Relaxed structures: Pd2AuIn

Hydrostatic pressure was applied to Pd2AuIn. The atoms and the lattice relaxed at each pressure.

Pd2AuIn (Fm-3m), unstable to distortion according to a learned potential, relaxed in LDA (GPAW):
{"group": "Fm-3m", "cell": {"a": 6.341}, "sites": [["Au", "4b", 0, 0, 0.5], ["In", "4a", 0, 0, 0], ["Pd", "8c", 0.25, 0.25, 0.25]]}

Pd2AuIn (Fm-3m), unstable to distortion according to a learned potential, relaxed in PBEsol (VASP):
{"group": "Fm-3m", "cell": {"a": 6.393}, "sites": [["Au", "4b", 0, 0, 0.5], ["In", "4a", 0, 0, 0], ["Pd", "8c", 0.25, 0.25, 0.25]]}

Pd2AuIn (Fm-3m), unstable to distortion according to a learned potential, relaxed in LAK (VASP):
{"group": "Fm-3m", "cell": {"a": 6.623}, "sites": [["Au", "4b", 0, 0, 0.5], ["In", "4a", 0, 0, 0], ["Pd", "8c", 0.25, 0.25, 0.25]]}

Pd2AuIn (Fm-3m), at 2.5 GPa, relaxed in LDA (GPAW):
{"group": "Fm-3m", "cell": {"a": 6.313}, "sites": [["Au", "4b", 0, 0, 0.5], ["In", "4a", 0, 0, 0], ["Pd", "8c", 0.25, 0.25, 0.25]]}

Pd2AuIn (Fm-3m), at 2.5 GPa, relaxed in PBEsol (VASP):
{"group": "Fm-3m", "cell": {"a": 6.362}, "sites": [["Au", "4b", 0, 0, 0.5], ["In", "4a", 0, 0, 0], ["Pd", "8c", 0.25, 0.25, 0.25]]}

Pd2AuIn (Fm-3m), at 5 GPa, relaxed in LDA (GPAW):
{"group": "Fm-3m", "cell": {"a": 6.287}, "sites": [["Au", "4b", 0, 0, 0.5], ["In", "4a", 0, 0, 0], ["Pd", "8c", 0.25, 0.25, 0.25]]}

Pd2AuIn (Fm-3m), at 5 GPa, relaxed in PBEsol (VASP):
{"group": "Fm-3m", "cell": {"a": 6.333}, "sites": [["Au", "4b", 0, 0, 0.5], ["In", "4a", 0, 0, 0], ["Pd", "8c", 0.25, 0.25, 0.25]]}

Pd2AuIn (Fm-3m), at 10 GPa, relaxed in LDA (GPAW):
{"group": "Fm-3m", "cell": {"a": 6.24}, "sites": [["Au", "4b", 0, 0, 0.5], ["In", "4a", 0, 0, 0], ["Pd", "8c", 0.25, 0.25, 0.25]]}

Pd2AuIn (Fm-3m), at 10 GPa, relaxed in PBEsol (VASP):
{"group": "Fm-3m", "cell": {"a": 6.282}, "sites": [["Au", "4b", 0, 0, 0.5], ["In", "4a", 0, 0, 0], ["Pd", "8c", 0.25, 0.25, 0.25]]}

Pd2AuIn (Fm-3m), at 10 GPa, relaxed in LAK (VASP):
{"group": "Fm-3m", "cell": {"a": 6.459}, "sites": [["Au", "4b", 0, 0, 0.5], ["In", "4a", 0, 0, 0], ["Pd", "8c", 0.25, 0.25, 0.25]]}
